Relaxed structures: Fe5Ga2Si

In Fe5Ga2Si, every Si atom was replaced by Ge, Sn or Pb. Each began in the structure of Fe5Ga2Si, and the atoms and the lattice relaxed within its symmetry.

Fe5Ga2Ge (I4/mmm), spin-polarized, relaxed in PBEsol (VASP):
{"group": "I4/mmm", "cell": {"a": 3.98, "c": 11.35}, "sites": [["Fe", "2a", 0, 0, 0], ["Fe", "8g", 0, 0.5, 0.1202], ["Ga", "4e", 0, 0, 0.2462], ["Ge", "2b", 0, 0, 0.5]]}
